Relaxed structures: BaTiO3

The crystal structure of BaTiO3 was changed from P4mm to Amm2, R3m or Pm-3m. The composition was held, and the atoms and the lattice relaxed within each structure's symmetry.

BaTiO3 (Amm2), relaxed in PBE (VASP):
{"group": "Amm2", "cell": {"a": 3.982, "b": 5.808, "c": 5.859}, "sites": [["Ba", "2a", 0, 0, 0.0077], ["O", "2a", 0, 0, 0.4843], ["O", "4e", 0.5, 0.2409, 0.7315], ["Ti", "2b", 0.5, 0, 0.525]]}

BaTiO3 (R3m), relaxed in PBE (VASP):
{"group": "R3m", "cell": {"a": 5.748, "c": 7.097}, "sites": [["Ba", "3a", 0, 0, 0.0029], ["O", "9b", 0.1705, 0.341, 0.3167], ["Ti", "3a", 0, 0, 0.5181]]}

BaTiO3 (Pm-3m), unstable to distortion according to a learned potential, relaxed in PBE (VASP):
{"group": "Pm-3m", "cell": {"a": 4.033}, "sites": [["Ba", "1b", 0.5, 0.5, 0.5], ["O", "3d", 0, 0, 0.5], ["Ti", "1a", 0, 0, 0]]}
